Relaxed structures: Ge3Si3N8

In Ge3Si3N8, one Ge atom in 6 was replaced by Al or In. All runs used one cell of 28 atoms, in which the atoms and the lattice relaxed.

Al substituting for Ge in Ge3Si3N8 (R3), 1 in 6, relaxed in PBE (VASP):
28
Lattice="4.7199 -2.7251 3.8616 -4.7194 -2.7282 3.8586 -0.003 -5.4635 -3.8673" pbc="T T T"
Si 1.164 -4.099 -1.458
N -0.004 -5.463 -1.32
Ge -2.955 -7.836 -0.482
Al 3.5 -6.822 -0.494
Ge -0.562 -1.713 -0.482
N 0.329 -8.05 0.045
N -2.405 -4.46 0.062
N 2.069 -3.878 0.052
N -2.393 -7.139 1.139
N 2.642 -6.704 1.145
N -0.272 -2.538 1.148
Ge 1.797 -5.114 1.448
Ge -1.209 -4.097 1.445
Ge -0.563 -7.194 1.462
N 0.002 -5.453 1.556
N 2.071 -9.335 1.984
N -4.385 -5.322 1.98
N 2.304 -1.715 1.969
Si 2.942 -7.844 2.398
Si 0.616 -1.695 2.396
N -0.248 -7.991 3.073
N 2.324 -4.41 3.079
N -2.055 -3.968 3.074
Si 0.592 -7.154 4.32
Si 1.167 -4.085 4.342
Si -1.781 -5.122 4.354
N -0.001 -5.453 4.477
N 0 -5.454 7.368

In substituting for Ge in Ge3Si3N8 (R3), 1 in 6, spin-polarized, relaxed in PBE (VASP):
28
Lattice="4.7549 -2.7292 3.8975 -4.7544 -2.7564 3.8778 -0.024 -5.5641 -3.9427" pbc="T T T"
Si 1.167 -4.19 -1.519
N -0.046 -5.556 -1.396
In 3.465 -6.9 -0.552
Ge -0.562 -1.804 -0.517
N 0.325 -8.14 -0.018
N 2.088 -3.967 0.006
N -2.426 -4.539 0.088
N -2.389 -7.274 1.118
N -0.347 -2.576 1.14
N 2.542 -6.754 1.292
Ge -0.529 -7.219 1.392
Ge -1.233 -4.148 1.431
N -0.006 -5.472 1.495
Ge 1.784 -5.122 1.494
N 2.187 -1.778 1.822
N -4.426 -5.426 1.941
N 2.039 -9.446 2
Si 0.56 -1.718 2.359
Si 2.904 -7.934 2.453
N -0.147 -7.936 3.018
N 2.34 -4.408 3.122
N -2.033 -4.036 3.059
Ge -2.897 -2.448 3.435
Si -1.811 -5.211 4.311
Si 0.618 -7.185 4.356
Si 1.173 -4.086 4.393
N -0.004 -5.483 4.528
N 0.113 -5.622 7.47
